Relaxed structures: In6NP5

In In6NP5, every In atom was replaced by Al or Ga. Each began in the structure of In6NP5, and the atoms and the lattice relaxed within its symmetry.

In6NP5 (C222), relaxed in PBEsol (SIESTA):
{"group": "C222", "cell": {"a": 5.77, "b": 17.194, "c": 5.767}, "sites": [["In", "4k", 0.25, 0.25, 0.7635], ["In", "8l", 0.2286, 0.0743, 0.2766], ["N", "2d", 0, 0, 0.5], ["P", "2b", 0, 0.5, 0], ["P", "4g", 0, 0.1595, 0], ["P", "4h", 0, 0.3354, 0.5]]}

Al6NP5 (C222), relaxed in PBEsol (SIESTA):
{"group": "C222", "cell": {"a": 5.309, "b": 15.785, "c": 5.308}, "sites": [["Al", "4k", 0.25, 0.25, 0.7658], ["Al", "8l", 0.2213, 0.0715, 0.2835], ["N", "2d", 0, 0, 0.5], ["P", "2b", 0, 0.5, 0], ["P", "4g", 0, 0.1575, 0], ["P", "4h", 0, 0.3366, 0.5]]}

Ga6NP5 (C222), relaxed in PBEsol (SIESTA):
{"group": "C222", "cell": {"a": 5.321, "b": 15.856, "c": 5.318}, "sites": [["Ga", "4k", 0.25, 0.25, 0.7656], ["Ga", "8l", 0.2251, 0.0738, 0.2795], ["N", "2d", 0, 0, 0.5], ["P", "2b", 0, 0.5, 0], ["P", "4g", 0, 0.1591, 0], ["P", "4h", 0, 0.3354, 0.5]]}
